Relaxed structures: MnFe2Ni3

Films of MnFe2Ni3 with (100) faces were cut to different thicknesses. Each has the bulk's composition, and bare surfaces. Indices refer to the conventional cell of the ordered crystal (P4/nmm). On the tetragonal axes of the simpler crystal in which Mn and Fe aren't told apart, (100) is of the type {110}. The in-plane lattice was held at the bulk's, and all atoms relaxed.

The (100) surface of MnFe2Ni3 (P4/nmm), 3.5 Å film, spin-polarized, relaxed in PBEsol:
12
Lattice="3.4824 0 0 0 10.6125 0 0 0 14.7413" pbc="T T F"
Mn 0 3.609 6.126
Ni 1.741 1.738 6.447
Fe 0 10.549 6.533
Ni 1.741 5.471 6.586
Fe 0 7.1 6.658
Ni 1.741 8.728 6.712
Ni 0 1.885 8.03
Fe 1.741 3.513 8.083
Fe 1.741 0.063 8.209
Ni 0 5.141 8.156
Ni 0 8.874 8.294
Mn 1.741 7.004 8.615

The (100) surface of MnFe2Ni3 (P4/nmm), 3.5 Å film, spin-polarized, relaxed in r2SCAN:
12
Lattice="3.7123 0 0 0 10.1316 0 0 0 14.7413" pbc="T T F"
Mn 0 3.401 6.042
Ni 1.856 1.437 6.391
Fe 0 9.95 6.357
Ni 1.856 5.332 6.658
Fe 0 6.866 6.725
Ni 1.856 8.418 6.797
Ni 0 1.714 7.945
Fe 1.856 3.266 8.016
Ni 0 4.799 8.083
Ni 0 8.695 8.35
Fe 1.856 0.182 8.384
Mn 1.856 6.73 8.7

The (100) surface of MnFe2Ni3 (P4/nmm), 5.2 Å film, spin-polarized, relaxed in PBEsol:
18
Lattice="3.4824 0 0 0 10.6125 0 0 0 16.4826" pbc="T T F"
Mn 0 3.538 6.26
Fe 0 0.009 6.517
Ni 1.741 1.735 6.548
Ni 1.741 5.34 6.539
Fe 0 7.065 6.503
Ni 1.741 8.843 6.538
Ni 0 1.828 8.241
Fe 1.741 3.537 8.241
Ni 0 5.251 8.241
Mn 1.741 7.077 8.241
Ni 0 8.843 8.241
Fe 1.741 10.608 8.241
Ni 1.741 1.735 9.935
Ni 1.741 5.34 9.944
Ni 1.741 8.843 9.945
Fe 0 0.009 9.965
Fe 0 7.065 9.98
Mn 0 3.538 10.223

The (100) surface of MnFe2Ni3 (P4/nmm), 5.2 Å film, spin-polarized, relaxed in r2SCAN:
18
Lattice="3.7123 0 0 0 10.1316 0 0 0 16.4826" pbc="T T F"
Mn 0 3.436 6.135
Fe 0 6.657 6.263
Ni 1.856 5.138 6.477
Ni 1.856 8.397 6.488
Fe 0 0.014 6.57
Ni 1.856 1.688 6.558
Ni 0 1.853 8.241
Fe 1.856 3.429 8.241
Ni 0 5.011 8.241
Mn 1.856 6.739 8.241
Ni 0 8.329 8.241
Fe 1.856 10.098 8.241
Fe 0 0.014 9.912
Ni 1.856 1.688 9.924
Ni 1.856 5.138 10.006
Ni 1.856 8.397 9.995
Fe 0 6.657 10.219
Mn 0 3.436 10.347

The (100) surface of MnFe2Ni3 (P4/nmm), 7.0 Å film, spin-polarized, relaxed in PBEsol:
24
Lattice="3.4824 0 0 0 10.6125 0 0 0 18.224" pbc="T T F"
Mn 0 3.549 6.234
Fe 0 7.112 6.415
Ni 1.741 1.712 6.531
Ni 1.741 5.391 6.513
Fe 0 10.572 6.508
Ni 1.741 8.817 6.559
Fe 1.741 3.555 8.145
Ni 0 1.78 8.194
Ni 0 5.32 8.209
Fe 1.741 10.59 8.244
Mn 1.741 7.074 8.271
Ni 0 8.823 8.269
Fe 0 0.023 9.98
Ni 1.741 1.79 9.955
Mn 0 3.538 9.953
Ni 1.741 5.293 10.015
Ni 1.741 8.833 10.03
Fe 0 7.058 10.079
Fe 1.741 0.041 11.716
Ni 0 1.796 11.665
Ni 0 5.221 11.711
Ni 0 8.901 11.693
Fe 1.741 3.5 11.809
Mn 1.741 7.063 11.99

The (100) surface of MnFe2Ni3 (P4/nmm), 7.0 Å film, spin-polarized, relaxed in r2SCAN:
24
Lattice="3.7123 0 0 0 10.1316 0 0 0 18.224" pbc="T T F"
Mn 0 3.437 6.04
Fe 0 6.844 6.222
Ni 1.856 5.271 6.388
Ni 1.856 1.528 6.481
Ni 1.856 8.404 6.517
Fe 0 9.985 6.456
Fe 1.856 3.446 7.993
Ni 0 1.746 8.089
Ni 0 5.108 8.145
Mn 1.856 6.732 8.273
Ni 0 8.332 8.294
Fe 1.856 10.075 8.285
Fe 0 0.056 9.939
Ni 1.856 1.799 9.93
Mn 0 3.399 9.951
Ni 1.856 5.024 10.079
Ni 1.856 8.385 10.135
Fe 0 6.686 10.231
Ni 0 1.728 11.707
Ni 0 8.603 11.743
Fe 1.856 0.146 11.767
Ni 0 4.86 11.836
Fe 1.856 3.288 12.002
Mn 1.856 6.695 12.184
